TiNb2PtSi4 (Pm)

TiNb2PtSi4 was built from Ti3PtSi4 (Pm; itself made from TiSi by substitution) by replacing 66.7% of the Ti by Hf in an ordered pattern, then replacing Hf by Nb.

VASP relaxed the cell in r2SCAN, with PBE PAW potentials (Si, Ti_sv, Nb_sv, Pt), a 450 eV cutoff, Gaussian smearing of 0.1 eV. A copy was also relaxed with PBEsol (VASP) and the machine-learned potential SevenNet-0.

Computing times, on virtual CPUs of a shared Intel Xeon server
Method | k-points | One run
r2SCAN (VASP) | 8×10×6 | 5.1 min on 2 CPUs
PBEsol (VASP) | 8×10×6 | 5.6 min on 1 CPU
rSCAN (VASP) | 8×10×6 | 6.2 min on 2 CPUs
SevenNet-0 | n/a | under 1 s on 1 CPU
One run is the wall time to compute the 8-atom cell from scratch, at fixed geometry with those k-points, plus any analysis of its bands, orbitals and charges, which differs between methods.

The density of states is a broadened average over interpolated bands, and can be 20% or more from the value at the Fermi level itself.

Property | Method and value
Formation energy (eV/atom) | r2SCAN gives −0.488, PBEsol gives −0.546, SevenNet-0 gives −0.583
Volume per atom (Å³) | r2SCAN gives 15.10, PBEsol gives 14.88, SevenNet-0 gives 15.72
Bulk modulus (GPa) | SevenNet-0 gives 143
Density of states at E_F (states/eV per atom) | r2SCAN gives 0.56, PBEsol gives 0.53

It has no band gap in r2SCAN, and the states at the Fermi level are mainly Nb d and Ti d.

At 0 K, SevenNet-0 finds it unstable, with imaginary vibration in a supercell of 64 atoms (down to 41i cm⁻¹).

Monoclinic, Pm (No. 6), with a = 4.905 Å, b = 3.762 Å, c = 6.552 Å, β = 92.0°
Si 1b (0.844, 1/2, 0.532), 1a (0.140, 0, 0.453), 1a (0.360, 0, 0.952), 1b (0.652, 1/2, 0.053)
Nb 1b (0.363, 1/2, 0.685), 1b (0.148, 1/2, 0.177)
Ti 1a (0.874, 0, 0.804)
Pt 1a (0.619, 0, 0.344)